Relaxed structures: CeRu4P12

One point defect at a time was put into CeRu4P12: P-on-Ru antisite; Ce-on-Ru antisite. The perfect cell has 34 atoms. Its lattice was held, and the atoms relaxed.

CeRu4P12 (Im-3), relaxed in GAM (VASP):
{"group": "Im-3", "cell": {"a": 7.981}, "sites": [["Ce", "2a", 0, 0, 0], ["P", "24g", 0, 0.1406, 0.3604], ["Ru", "8c", 0.25, 0.25, 0.25]]}

CeRu4P12 (Im-3), relaxed in r2SCAN (VASP):
{"group": "Im-3", "cell": {"a": 8.055}, "sites": [["Ce", "2a", 0, 0, 0], ["P", "24g", 0, 0.1433, 0.3565], ["Ru", "8c", 0.25, 0.25, 0.25]]}

A neutral P-on-Ru antisite in CeRu4P12 (Im-3), 34-atom cell, spin-polarized, relaxed in PBEsol (VASP):
{"group": "R-3", "cell": {"a": 11.324, "c": 13.869}, "sites": [["Ce", "6c", 0, 0, 0.2591], ["P", "3a", 0, 0, 0], ["P", "18f", 0.022, 0.1896, 0.5826], ["P", "18f", 0.0249, 0.1956, 0.0868], ["P", "18f", 0.0483, 0.5953, 0.8464], ["P", "18f", 0.0508, 0.597, 0.3462], ["Ru", "3b", 0, 0, 0.5], ["Ru", "9d", 0, 0.5, 0.5], ["Ru", "9e", 0, 0.5, 0]]}

A neutral P-on-Ru antisite in CeRu4P12 (Im-3), 34-atom cell, spin-polarized, relaxed in GAM (VASP) (doubtful):
{"group": "R-3", "cell": {"a": 11.286, "c": 13.823}, "sites": [["Ce", "6c", 0, 0, 0.2595], ["P", "3a", 0, 0, 0], ["P", "18f", 0.0262, 0.194, 0.5822], ["P", "18f", 0.0278, 0.1979, 0.0874], ["P", "18f", 0.0461, 0.5925, 0.8444], ["P", "18f", 0.0464, 0.5929, 0.3425], ["Ru", "3b", 0, 0, 0.5], ["Ru", "9d", 0, 0.5, 0.5], ["Ru", "9e", 0, 0.5, 0]]}

A neutral P-on-Ru antisite in CeRu4P12 (Im-3), 34-atom cell, spin-polarized, relaxed in r2SCAN (VASP):
{"group": "R-3", "cell": {"a": 11.391, "c": 13.951}, "sites": [["Ce", "6c", 0, 0, 0.2597], ["P", "3a", 0, 0, 0], ["P", "18f", 0.0231, 0.1906, 0.5826], ["P", "18f", 0.0259, 0.1976, 0.0872], ["P", "18f", 0.0481, 0.5944, 0.8456], ["P", "18f", 0.0499, 0.5962, 0.3453], ["Ru", "3b", 0, 0, 0.5], ["Ru", "9d", 0, 0.5, 0.5], ["Ru", "9e", 0, 0.5, 0]]}
